Relaxed structures: V2Se5

The crystal structure of V2Se5 was changed from I4/mmm to Pmmn, Pbam or P2/m. The composition was held, and the atoms and the lattice relaxed within each structure's symmetry.

V2Se5 (Cmmm), spin-polarized, unstable to distortion according to a learned potential, relaxed in PBEsol (VASP):
{"group": "Cmmm", "cell": {"a": 4.824, "b": 15.295, "c": 4.708}, "sites": [["Se", "2a", 0, 0, 0], ["Se", "4i", 0, 0.3154, 0], ["Se", "4j", 0, 0.1585, 0.5], ["V", "4i", 0, 0.1508, 0]]}
